Relaxed structures: WMoS4

Superlattices of WMoS4 and WMoSe4 were built with (0001) interfaces. Each has n planes of S and then n of Se, and n was varied. Each stands free: its atoms and lattice relaxed, so the two kinds of layer share one in-plane lattice. The two pure crystals are given unstrained, in the same structure.

WMoSe2S2 (P3m1), 4 + 4 superlattice, relaxed in PBE+D3(BJ):
{"group": "P3m1", "cell": {"a": 3.212, "c": 24.892}, "sites": [["Mo", "1a", 0, 0, 0.504], ["Mo", "1a", 0, 0, 0.9961], ["S", "1a", 0, 0, 0.6918], ["S", "1a", 0, 0, 0.8167], ["S", "1b", "1/3", "2/3", 0.0582], ["S", "1b", "1/3", "2/3", 0.934], ["Se", "1a", 0, 0, 0.1769], ["Se", "1a", 0, 0, 0.3143], ["Se", "1b", "1/3", "2/3", 0.4358], ["Se", "1b", "1/3", "2/3", 0.5722], ["W", "1b", "1/3", "2/3", 0.2456], ["W", "1b", "1/3", "2/3", 0.7543]]}
